Crystal record: InAgO (Cmme)

This crystal was modelled from InCuO (Cmme; itself made from Cu2O by substitution) by replacing Cu by Ag.

We optimised the atoms and lattice with plane-wave PBE in VASP, keeping the symmetry. For comparison we relaxed it with the machine-learned potential SevenNet-l3i5.

Computing times, on virtual CPUs of a shared server
Method | k-points | One run
PBE (VASP) | 8×8×9 | 2.7 min on 2 CPUs
SevenNet-l3i5 | n/a | under 1 s on 1 CPU
One run is the wall time to compute the 6-atom cell from scratch, at fixed geometry with those k-points, plus any analysis of its bands, orbitals and charges, which differs between methods.

A machine-learned potential finds that this structure, once disturbed, distorts and gains at least 261 meV per atom. The density of states is a broadened average over interpolated bands, and can be 20% or more from the value at the Fermi level itself.

The crystal is orthorhombic (Cmme). Its primitive cell in extended XYZ format, in Å:
6
Lattice="3.2107 -4.2343 0 3.2107 4.2343 0 0 0 4.5695" pbc="T T T"
O 3.211 2.117 1.335
O 3.211 -2.117 3.235
Ag 1.605 2.117 0
Ag 1.605 -2.117 0
In 3.211 0 2.285
In 0 0 2.285

Method | Formation energy (eV/atom) | Volume per atom (Å³) | Bulk modulus (GPa) | Density of states within 0.4 eV of E_F (states/eV per atom)
PBE | −0.324 | 20.71 | n/a | 0.13
SevenNet-l3i5 | −0.288 | 19.80 | 48 | n/a

It has no band gap in PBE, and the states at the Fermi level are mainly In p and O p. Local-orbital PBE in the program SIESTA has no result, as it relaxes the crystal to another structure.

At 0 K, SevenNet-l3i5 finds it unstable, with imaginary vibration in a supercell of 48 atoms (down to 46i cm⁻¹).